Relaxed structures: InAlGa2O6

One point defect at a time was put into InAlGa2O6: In-on-Ga antisite (site 2 of 2); H interstitial. The perfect cell has 30 atoms. Its lattice was held, and the atoms relaxed.

InAlGa2O6 (P1), relaxed in r2SCAN:
30
Lattice="-1.9038 -3.1125 6.3529 5.6895 4.6687 -0.148 -5.6895 4.6687 0.148" pbc="T T T"
O 2.218 3.116 0.492
O 2.218 6.228 0.492
O -3.471 4.672 0.64
In 3.751 4.662 0.916
In -1.939 3.106 1.064
In -1.939 6.219 1.064
O -0.544 1.551 1.476
O -0.544 4.664 1.476
O -0.544 7.776 1.476
Ga 0.912 1.557 2.487
Ga 0.912 4.669 2.487
Ga -4.778 3.113 2.635
O 2.755 1.557 2.829
O 2.755 4.67 2.829
O -2.935 3.114 2.977
O 0.803 0 3.623
O 0.803 3.113 3.623
O -4.886 1.557 3.771
Al 2.654 3.113 4.234
Al -3.036 1.557 4.382
Al -3.036 4.67 4.382
O -1.241 -1.554 4.711
O -1.241 1.558 4.711
O -1.241 4.671 4.711
Ga -0.387 0.002 5.172
O 2.319 1.557 5.231
Ga -0.387 3.115 5.172
Ga -6.077 1.558 5.32
O -3.371 0.001 5.379
O -3.371 3.114 5.379

InAlGa2O6 (started in P1), relaxed in PBEsol (doubtful: it relaxed to a cell whose proportions differ from the given one's by over 8%):
{"group": "Cm", "cell": {"a": 11.446, "b": 3.061, "c": 6.374, "beta": 105.98}, "sites": [["Al", "2a", 0.3437, 0, 0.6777], ["Ga", "2a", 0.1079, 0, 0.8196], ["Ga", "2a", 0.1549, 0.5, 0.3545], ["In", "2a", 0.3692, 0.5, 0.1719], ["O", "2a", 0.0129, 0.5, 0.7637], ["O", "2a", 0.1662, 0, 0.5593], ["O", "2a", 0.1982, 0, 0.1198], ["O", "2a", 0.3215, 0.5, 0.841], ["O", "2a", 0.3313, 0.5, 0.4718], ["O", "2a", 0.4942, 0, 0.2206]]}

A neutral In-on-Ga antisite (site 2 of 2) in InAlGa2O6 (P1), 30-atom cell, relaxed in r2SCAN:
30
Lattice="-1.9038 -3.1125 6.3529 5.6895 4.6687 -0.148 -5.6895 4.6687 0.148" pbc="T T T"
O 2.189 6.225 0.554
O -3.491 4.696 0.699
O 2.044 3.056 0.919
In 3.825 4.688 1.015
In -1.915 3.113 1.085
In -1.858 6.207 1.127
O -0.518 1.582 1.392
O -0.511 4.655 1.437
O -0.507 7.77 1.376
Ga 1.089 1.629 2.207
Ga 1.027 4.617 2.356
Ga -4.702 3.093 2.504
O 2.844 4.727 2.897
O -2.877 3.091 3.021
O -2.816 6.201 3.082
O 0.838 0.037 3.342
O 0.83 3.102 3.548
O -4.896 1.539 3.675
Al 2.614 3.073 4.263
Al -3.057 4.679 4.31
Al -3.071 1.561 4.352
O -1.32 -1.656 4.819
O -1.335 1.672 4.836
O -1.286 4.666 4.813
Ga -0.312 3.145 5.148
In -0.188 0.016 5.217
Ga -6.005 1.525 5.293
O 2.005 1.461 5.265
O -3.512 -0.002 5.373
O -3.686 3.205 5.368

A neutral In-on-Ga antisite (site 2 of 2) in InAlGa2O6 (P1), 30-atom cell, relaxed in PBEsol (doubtful: it relaxed to a cell whose proportions differ from the given one's by over 8%):
30
Lattice="-1.7554 -3.0606 6.1279 5.7228 4.5909 0.0002 -5.7228 4.5909 -0.0002" pbc="T T T"
O -3.615 4.581 0.695
O 2.059 6.158 0.751
In -1.773 3.065 1.05
O 2.035 3.055 0.983
In 3.969 4.592 1.095
In -1.772 6.107 1.075
O -0.431 1.54 1.3
O -0.433 7.634 1.287
O -0.434 4.589 1.364
Ga 1.186 1.566 2.127
Ga -4.516 3.036 2.058
Ga 1.173 4.564 2.2
O -2.73 3.046 2.899
O 2.998 4.615 2.925
O -2.723 6.116 2.936
O 0.971 -0.008 3.226
O -4.8 1.534 3.397
O 0.915 3.054 3.457
Al -3.003 1.548 4.14
Al -2.975 4.586 4.095
Al 2.72 3.043 4.164
O -1.266 -1.629 4.711
O -1.276 1.637 4.736
O -1.22 4.596 4.688
Ga -5.911 1.506 4.991
Ga -0.211 3.096 5.038
O -3.55 0.002 5.15
In -0.07 0.006 5.055
O -3.674 3.133 5.15
O 2.029 1.449 5.176

A neutral H interstitial in InAlGa2O6 (P1), 30-atom cell, relaxed in r2SCAN:
31
Lattice="-1.9038 -3.1125 6.3529 5.6895 4.6687 -0.148 -5.6895 4.6687 0.148" pbc="T T T"
H -0.06 7.841 0.336
O 2.172 3.165 0.513
O 2.127 6.344 0.589
O -3.523 4.653 0.681
In 3.655 4.763 0.905
In -1.855 3.172 1.069
In -2.053 6.241 1.066
O -0.415 7.837 1.256
O -0.557 1.559 1.438
O -0.568 4.785 1.474
Ga 0.949 4.724 2.412
Ga 0.889 1.605 2.481
Ga -4.579 3.145 2.493
O 2.763 1.611 2.869
O 2.799 4.683 2.853
O -2.79 3.186 3.043
O 0.797 -0.005 3.542
O 0.772 3.185 3.6
O -4.86 1.631 3.696
Al 2.641 3.161 4.223
Al -3.016 1.61 4.396
Al -3.056 4.715 4.352
O -1.259 -1.527 4.725
O -1.23 1.599 4.748
O -1.301 4.736 4.911
Ga -0.361 0.025 5.134
O 2.206 1.602 5.222
Ga -0.352 3.159 5.179
Ga -6 1.621 5.279
O -3.416 0.054 5.367
O -3.436 3.162 5.39

A neutral H interstitial in InAlGa2O6 (P1), 30-atom cell, relaxed in PBEsol (doubtful: it relaxed to a cell whose proportions differ from the given one's by over 8%):
31
Lattice="-1.7554 -3.0606 6.1279 5.7228 4.5909 0.0002 -5.7228 4.5909 -0.0002" pbc="T T T"
H -0.014 7.707 0.167
O 2.031 3.104 0.756
O -3.67 4.631 0.758
O 2.042 6.186 0.771
In 3.828 4.669 1.042
In -1.907 6.151 1.038
In -1.723 3.118 1.057
O -0.366 7.702 1.148
O -0.464 1.527 1.324
O -0.476 4.708 1.37
Ga -4.466 3.103 2.144
Ga 1.129 1.575 2.172
Ga 1.145 4.644 2.165
O -2.679 3.121 2.921
O 2.981 4.622 2.92
O -2.745 6.175 2.926
O 0.908 0.019 3.38
O -4.797 1.599 3.393
O 0.896 3.117 3.41
Al -3.006 4.64 4.122
Al -2.96 1.576 4.157
Al 2.738 3.109 4.158
O -1.201 -1.492 4.67
O -1.192 1.573 4.697
O -1.245 4.648 4.865
Ga -0.204 0.037 5.012
Ga -5.871 1.607 5.011
Ga -0.166 3.085 5.023
O 2.155 1.567 5.142
O -3.534 3.115 5.141
O -3.547 0.055 5.151
